Orthorhombic CrRu3Co2 from first principles

CrRu3Co2 was modelled from MnFe3Co2 (Pm; itself made from Fe by substitution) by replacing Fe by Ru, then replacing Mn by Cr.

r2SCAN: meta-GGA DFT (VASP), gave the structure
PBEsol: plane-wave DFT (VASP), relaxed for itself
SevenNet-l3i5: machine-learned potential, relaxed for itself

Computing times, on virtual CPUs of a shared Intel Xeon server
Method | k-points | One run
r2SCAN (VASP) | 14×9×14 | 4.1 min on 12 CPUs
PBEsol (VASP) | 14×9×14 | 1.9 min on 8 CPUs
SevenNet-l3i5 | n/a | under 1 s on 1 CPU
One run is the wall time to compute the 6-atom cell from scratch, at fixed geometry with those k-points, plus any analysis of its bands, orbitals and charges, which differs between methods.

The properties listed below are for a state with no moment on Co or Cr. The density of states is a broadened average over interpolated bands, and can be 20% or more from the value at the Fermi level itself.

The crystal is orthorhombic (Amm2). Its primitive cell in POSCAR format:
CrRu3Co2
1.0
2.6105 0 0.2477
0 4.1101 0
0.6696 0 6.8218
Cr Ru Co
1 3 2
Direct
0.1135 0 0.0231
0.2183 0.5 0.8134
0.888 0.5 0.474
0.4494 0 0.3512
0.7729 0 0.7042
0.5579 0.5 0.1342

At 0 K, SevenNet-l3i5 finds no imaginary vibration in a supercell of 48 atoms. In r2SCAN it is unstable against its elements.

Property | Method and value
Formation energy (eV/atom) | r2SCAN gives 0.199, PBEsol gives 0.034, SevenNet-l3i5 gives 0.039
Volume per atom (Å³) | r2SCAN gives 12.09, PBEsol gives 11.91, SevenNet-l3i5 gives 12.87
Bulk modulus (GPa) | SevenNet-l3i5 gives 242
Density of states at E_F (states/eV per atom) | r2SCAN gives 1.03, PBEsol gives 1.04

It has no band gap in r2SCAN, and the states at the Fermi level are mainly Co d and Ru d.